Crystal record: Zr6PtSn (Pm-3)

Zr6PtSn was built from Zr6AuSn (Pm-3) by replacing Au by Pt.

The geometry is from r2SCAN (VASP, 500 eV cutoff) under symmetry constraints. Single-point runs followed with the hybrid HSE06 (VASP). Values from PBEsol (VASP) follow a separate relaxation.

Computing times, on virtual CPUs of a shared AMD EPYC server
Method | k-points | One run
r2SCAN (VASP) | 7×7×7 | not given
r2SCAN (GPAW) | 7×7×7 | 4.4 min on 8 CPUs
PBEsol (VASP) | 7×7×7 | not given
OFR2 (VASP) | 7×7×7 | not given
r2SCAN+rVV10 (VASP) | 7×7×7 | not given
HSE06 (VASP) | 6×6×6 | not given
One run is the wall time to compute the 8-atom cell from scratch, at fixed geometry with those k-points, plus any analysis of its bands, orbitals and charges, which differs between methods. HSE06 (VASP) takes its exact exchange from every second k-point along each axis.

HSE06 tends to make a metal's bands too wide and its moments too large, so a GGA is often nearer to measurement. The density of states is a broadened average over interpolated bands, and can be 20% or more from the value at the Fermi level itself.

Property | Method and value
Formation energy (eV/atom) | r2SCAN gives −0.517, PBEsol gives −0.525
Volume per atom (Å³) | r2SCAN gives 21.12, PBEsol gives 20.40
Bulk modulus (GPa) | r2SCAN gives 119, PBEsol gives 127
Density of states at E_F (states/eV per atom) | r2SCAN gives 0.95, HSE06 gives 0.79, PBEsol gives 0.93
Shear modulus (GPa) | r2SCAN gives 50, PBEsol gives 55
Debye temperature from elasticity (K) | r2SCAN gives 293, PBEsol gives 306

It has no band gap in r2SCAN, and the states at the Fermi level are mainly Zr d. It has none in HSE06 either.

At 0 K, PBEsol finds no imaginary vibration at the zone centre.

The crystal is cubic (Pm-3). Its primitive cell in JSON:
{"lattice_angstrom": [[5.528, 0.0, 0.0], [0.0, 5.528, 0.0], [0.0, 0.0, 5.528]], "species": ["Zr", "Zr", "Zr", "Zr", "Zr", "Zr", "Sn", "Pt"], "fractional": [[0.2419, 0.0, 0.5], [0.7581, 0.0, 0.5], [0.5, 0.2419, 0.0], [0.5, 0.7581, 0.0], [0.0, 0.5, 0.2419], [0.0, 0.5, 0.7581], [0.5, 0.5, 0.5], [0.0, 0.0, 0.0]]}